Relaxed structures: VSi2

The crystal structure of VSi2 was changed from P6222 to AlB2 type or P6422. The composition was held, and the atoms and the lattice relaxed within each structure's symmetry.

VSi2 (P6222), relaxed in PBE:
{"group": "P6_222", "cell": {"a": 4.567, "c": 6.363}, "sites": [["Si", "6j", 0.1628, 0.3256, 0.5], ["V", "3d", 0, 0.5, "1/6"]]}

VSi2 (P6422), relaxed in PBE:
{"group": "P6_422", "cell": {"a": 4.567, "c": 6.363}, "sites": [["Si", "6i", 0.1628, 0.3256, 0], ["V", "3c", 0, 0.5, "1/3"]]}
